Relaxed structures: Cs2SiF6

A uniaxial stress strained Cs2SiF6 along [111]. Positive strain is tensile. The atoms and the rest of the lattice relaxed, so that the only stress is the imposed one.

Cs2SiF6 (Fm-3m), -2% uniaxial strain along [111], relaxed in PBEsol (our DFT code):
{"group": "R-3m", "cell": {"a": 6.302, "c": 15.024}, "sites": [["Cs", "6c", 0, 0, 0.2523], ["F", "18h", 0.0778, 0.5389, 0.7323], ["Si", "3a", 0, 0, 0]]}

Cs2SiF6 (Fm-3m), -2% uniaxial strain along [111], relaxed in r2SCAN+D3(BJ) (our DFT code):
{"group": "R-3m", "cell": {"a": 6.283, "c": 14.976}, "sites": [["Cs", "6c", 0, 0, 0.2526], ["F", "18h", 0.0784, 0.5392, 0.7321], ["Si", "3a", 0, 0, 0]]}

Cs2SiF6 (Fm-3m), -2% uniaxial strain along [111], relaxed in LDA (CP2K):
{"group": "R-3m", "cell": {"a": 6.136, "c": 14.633}, "sites": [["Cs", "6c", 0, 0, 0.2527], ["F", "18h", 0.0732, 0.5366, 0.7334], ["Si", "3a", 0, 0, 0]]}

Cs2SiF6 (Fm-3m), -1% uniaxial strain along [111], relaxed in PBEsol (our DFT code):
{"group": "R-3m", "cell": {"a": 6.28, "c": 15.177}, "sites": [["Cs", "6c", 0, 0, 0.2511], ["F", "18h", 0.0769, 0.5384, 0.7316], ["Si", "3a", 0, 0, 0]]}

Cs2SiF6 (Fm-3m), -1% uniaxial strain along [111], relaxed in r2SCAN+D3(BJ) (our DFT code):
{"group": "R-3m", "cell": {"a": 6.261, "c": 15.129}, "sites": [["Cs", "6c", 0, 0, 0.2513], ["F", "18h", 0.0775, 0.5388, 0.7315], ["Si", "3a", 0, 0, 0]]}

Cs2SiF6 (Fm-3m), -1% uniaxial strain along [111], relaxed in LDA (CP2K):
{"group": "R-3m", "cell": {"a": 6.115, "c": 14.782}, "sites": [["Cs", "6c", 0, 0, 0.2512], ["F", "18h", 0.0722, 0.5361, 0.7328], ["Si", "3a", 0, 0, 0]]}

Cs2SiF6 (Fm-3m), +1% uniaxial strain along [111], relaxed in PBEsol (our DFT code):
{"group": "R-3m", "cell": {"a": 6.239, "c": 15.484}, "sites": [["Cs", "6c", 0, 0, 0.249], ["F", "18h", 0.0752, 0.5376, 0.7304], ["Si", "3a", 0, 0, 0]]}

Cs2SiF6 (Fm-3m), +1% uniaxial strain along [111], relaxed in r2SCAN+D3(BJ) (our DFT code):
{"group": "R-3m", "cell": {"a": 6.218, "c": 15.435}, "sites": [["Cs", "6c", 0, 0, 0.2488], ["F", "18h", 0.0758, 0.5379, 0.7302], ["Si", "3a", 0, 0, 0]]}

Cs2SiF6 (Fm-3m), +1% uniaxial strain along [111], relaxed in LDA (CP2K):
{"group": "R-3m", "cell": {"a": 6.075, "c": 15.081}, "sites": [["Cs", "6c", 0, 0, 0.2488], ["F", "18h", 0.0706, 0.5353, 0.7315], ["Si", "3a", 0, 0, 0]]}

Cs2SiF6 (Fm-3m), +2% uniaxial strain along [111], relaxed in PBEsol (our DFT code):
{"group": "R-3m", "cell": {"a": 6.22, "c": 15.637}, "sites": [["Cs", "6c", 0, 0, 0.2482], ["F", "18h", 0.0745, 0.5372, 0.7298], ["Si", "3a", 0, 0, 0]]}

Cs2SiF6 (Fm-3m), +2% uniaxial strain along [111], relaxed in r2SCAN+D3(BJ) (our DFT code):
{"group": "R-3m", "cell": {"a": 6.198, "c": 15.587}, "sites": [["Cs", "6c", 0, 0, 0.2478], ["F", "18h", 0.0749, 0.5375, 0.7296], ["Si", "3a", 0, 0, 0]]}

Cs2SiF6 (Fm-3m), +2% uniaxial strain along [111], relaxed in LDA (CP2K):
{"group": "R-3m", "cell": {"a": 6.053, "c": 15.23}, "sites": [["Cs", "6c", 0, 0, 0.2476], ["F", "18h", 0.0696, 0.5348, 0.7309], ["Si", "3a", 0, 0, 0]]}

Cs2SiF6 (Fm-3m), +2% uniaxial strain along [111], other dimensions held, relaxed in PBEsol (our DFT code):
{"group": "R-3m", "cell": {"a": 6.259, "c": 15.637}, "sites": [["Cs", "6c", 0, 0, 0.2487], ["F", "18h", 0.076, 0.538, 0.7298], ["Si", "3a", 0, 0, 0]]}

Cs2SiF6 (Fm-3m), +2% uniaxial strain along [111], other dimensions held, relaxed in r2SCAN+D3(BJ) (our DFT code):
{"group": "R-3m", "cell": {"a": 6.239, "c": 15.587}, "sites": [["Cs", "6c", 0, 0, 0.2484], ["F", "18h", 0.0765, 0.5383, 0.7296], ["Si", "3a", 0, 0, 0]]}

Cs2SiF6 (Fm-3m), +2% uniaxial strain along [111], other dimensions held, relaxed in LDA (CP2K):
{"group": "R-3m", "cell": {"a": 6.096, "c": 15.23}, "sites": [["Cs", "6c", 0, 0, 0.2483], ["F", "18h", 0.0713, 0.5357, 0.7309], ["Si", "3a", 0, 0, 0]]}
